Crystal record: BaVAsO6 (P-31m)

This crystal was modelled from BaVAsO6 (P312) by rearranging the V and As atoms into a pattern of space group P-31m.

How was it computed?
Structure relaxed by HSE06 in the program VASP. Also run on that structure: local-orbital LDA+U (SIESTA; U = 2.5 eV on V 3d). Relaxed separately: r2SCAN (VASP).

Computing times, on virtual CPUs of a shared Intel Xeon server
Method | k-points | One run
HSE06 (VASP) | 4×4×2 | not given
r2SCAN (VASP) | 5×5×2 | not given
LDA+U (SIESTA) | 5×5×2 | 2 min on 4 CPUs
MS0 (VASP) | 5×5×2 | not given
B1WC (VASP) | 3×3×1 | not given
One run is the wall time to compute the 18-atom cell from scratch, at fixed geometry with those k-points, plus any analysis of its bands, orbitals and charges, which differs between methods. Semilocal runs correct the energies, forces and stresses of HSE06 (VASP) for a coarse k-mesh, and a single run's time leaves them out.

A machine-learned potential finds that this structure, once disturbed, distorts and gains at least 11 meV per atom. The HSE06 k-mesh is coarse, which can put its gap about 0.05 eV off.

Where are the atoms?
The crystal is trigonal (P-31m). Its primitive cell in extended XYZ format, in Å:
18
Lattice="4.9479 0 0 -2.474 4.285 0 0 0 11.4789" pbc="T T T"
O 2.068 0.016 3.966
O 1.926 0.016 9.643
O -1.034 1.806 3.966
O -0.963 1.684 9.643
O 1.44 2.51 3.966
O 1.511 2.633 9.643
O -1.44 2.51 1.773
O -1.511 2.633 7.575
O 2.88 0.016 1.773
O 3.022 0.016 7.575
O 1.034 1.806 1.773
O 0.963 1.684 7.575
V 0 2.872 2.87
V 2.474 1.444 2.87
As 0 2.872 8.609
As 2.474 1.444 8.609
Ba 0 0.016 0.031
Ba 0 0.016 5.708

What does the calculation predict?
Band gap (eV): HSE06 gives 3.09, r2SCAN gives 2.04, LDA+U gives 1.96
Formation energy (eV/atom): HSE06 gives −2.238, r2SCAN gives −2.376
Volume per atom (Å³): HSE06 gives 13.52, r2SCAN gives 13.61
Harmonic-mean electron mass (m_e): r2SCAN gives 1.578

In HSE06 the gap is indirect; the valence edge is mainly O p. mBJ in the program VASP has no result, as it failed a test of convergence.

What is known of its stability?
At 0 K, the machine-learned potential PET-MAD-S 1.6+D3(BJ) finds it unstable, with imaginary vibration at the zone centre (down to 254i cm⁻¹).